Ta4FeRh (P4/mcc)

The starting structure is a calculated one from the Alexandria database (agm005880473).

How was it computed?
r2SCAN: meta-GGA DFT (our DFT code), gave the structure
HSE06: hybrid DFT (our DFT code), at the r2SCAN geometry
PBEsol: plane-wave DFT (our DFT code), relaxed for itself
SevenNet-0: machine-learned potential, relaxed for itself

Computing times, on virtual CPUs of a shared Intel Xeon server
Method | k-points | One run
r2SCAN (our DFT code) | 6×6×7 | 2.5 min on 1 CPU
r2SCAN (VASP) | 6×6×7 | not given
PBEsol (our DFT code) | 6×6×7 | 80 s on 1 CPU
OFR2 (VASP) | 6×6×7 | not given
r2SCAN-L (VASP) | 6×6×7 | not given
r2SCAN (our DFT code, second run) | 6×6×7 | 1.8 min on 1 CPU
HSE06 (our DFT code) | 6×6×7 | 99 s on 12 CPUs
SevenNet-0 | n/a | under 1 s on 1 CPU
PBEsol+DMFT (w2dynamics) | 8×6×6 | not given
One run is the wall time to compute the 12-atom cell from scratch, at fixed geometry with those k-points, plus any analysis of its bands, orbitals and charges, which differs between methods. DMFT's k-points and times are for primitive cells, which can have fewer atoms, and one run covers its bands and all the iterations of its loop.

The properties listed below are for a state with no moment on Fe. HSE06 tends to make a metal's bands too wide and its moments too large, so a GGA is often nearer to measurement. The density of states is a broadened average over interpolated bands, and can be 20% or more from the value at the Fermi level itself.

Where are the atoms?
Tetragonal, P4/mcc (No. 124), with a = 6.142 Å, c = 5.160 Å
Fe 2a (0, 0, 1/4)
Rh 2c (1/2, 1/2, 1/4)
Ta 8m (0.151, 0.329, 0)

What does the calculation predict?
Property | r2SCAN | HSE06 | PBEsol | SevenNet-0
Formation energy (eV/atom) | −0.156 | n/a | −0.239 | −0.329
Volume per atom (Å³) | 16.22 | n/a | 15.96 | 16.42
Bulk modulus (GPa) | n/a | n/a | 239 | 231
Density of states within 0.4 eV of E_F (states/eV per atom) | 0.88 | 0.65 | 0.95 | n/a
Shear modulus (GPa) | n/a | n/a | 64 | 38
Debye temperature from elasticity (K) | n/a | n/a | 274 | 212
Highest phonon at Γ (cm⁻¹) | n/a | n/a | 326 | 233

It has no band gap in r2SCAN. It has none in HSE06 either. Dynamical mean-field theory (PBEsol+DMFT in w2dynamics; U = 6.6 eV and J = 0.82 eV on Fe d; U = 4.5 eV and J = 0.67 eV on Rh d) describes the paramagnet at 600 K. Such results depend on U and J. The paramagnet is a Fermi liquid. It has a mass enhancement of 1.1 and no large unscreened d moment.

What is known of its stability?
At 0 K, PBEsol finds no imaginary vibration at the zone centre.